Pb2Te2Se (Cmcm)

This crystal was modelled from Ge2Te2Se (Cmc21) by replacing Ge by Pb.

We optimised the atoms and lattice with plane-wave PBEsol in VASP, keeping the symmetry. We then ran the hybrid HSE06 (VASP) on the result. For comparison we relaxed it with the machine-learned potential SevenNet-l3i5 and r2SCAN (VASP).

Computing times, on virtual CPUs of a shared Intel Xeon server
Method | k-points | One run
PBEsol (VASP) | 8×6×8 | 2.5 min on 8 CPUs
r2SCAN (VASP) | 8×6×8 | 1.9 min on 16 CPUs
HSE06 (VASP) | 8×6×8 | 2.6 h on 16 CPUs
SevenNet-l3i5 | n/a | under 1 s on 1 CPU
One run is the wall time to compute the 10-atom cell from scratch, at fixed geometry with those k-points, plus any analysis of its bands, orbitals and charges, which differs between methods. HSE06 (VASP) takes its exact exchange from every second k-point along each axis.

A machine-learned potential finds that this structure, once disturbed, distorts and gains at least 12 meV per atom. HSE06 tends to make a metal's bands too wide and its moments too large, so a GGA is often nearer to measurement. The density of states is a broadened average over interpolated bands, and can be 20% or more from the value at the Fermi level itself.

data_Pb2Te2Se
_symmetry_space_group_name_H-M 'Cmcm'
_symmetry_Int_Tables_number 63
_cell_length_a 4.41
_cell_length_b 22.848
_cell_length_c 6.141
_cell_angle_alpha 90
_cell_angle_beta 90
_cell_angle_gamma 90
loop_
_atom_site_label
_atom_site_fract_x
_atom_site_fract_y
_atom_site_fract_z
Pb1 0 0.0959 0.75
Pb2 0 0.6967 0.25
Se1 0 0.1137 0.25
Te1 0 0.3041 0.25
Te2 0 0.5044 0.25

Method | Formation energy (eV/atom) | Volume per atom (Å³) | Density of states at E_F (states/eV per atom)
PBEsol | −0.245 | 30.94 | 0.59
HSE06 | n/a | n/a | 0.47
SevenNet-l3i5 | −0.313 | 32.68 | n/a
r2SCAN | −0.338 | 32.72 | 0.58

It has no band gap in PBEsol, and the states at the Fermi level are mainly Te p and Se p. It has none in HSE06 either.

At 0 K, SevenNet-l3i5 finds it unstable, with imaginary vibration at the zone centre (down to 73i cm⁻¹).